Relaxed structures from a DFT study of GaN (P63mc)

They can include metastable forms, forms that only their symmetry keeps from distorting, and reference structures, such as a clean host or a free molecule. Many lattices were held, and may come from another functional.

The perfect crystal (GaN), relaxed in PBEsol with the lattice free:
{"group": "P6_3mc", "cell": {"a": 3.181, "c": 5.182}, "sites": [["Ga", "2b", "1/3", "2/3", 0.0001], ["N", "2b", "1/3", "2/3", 0.3767]]}
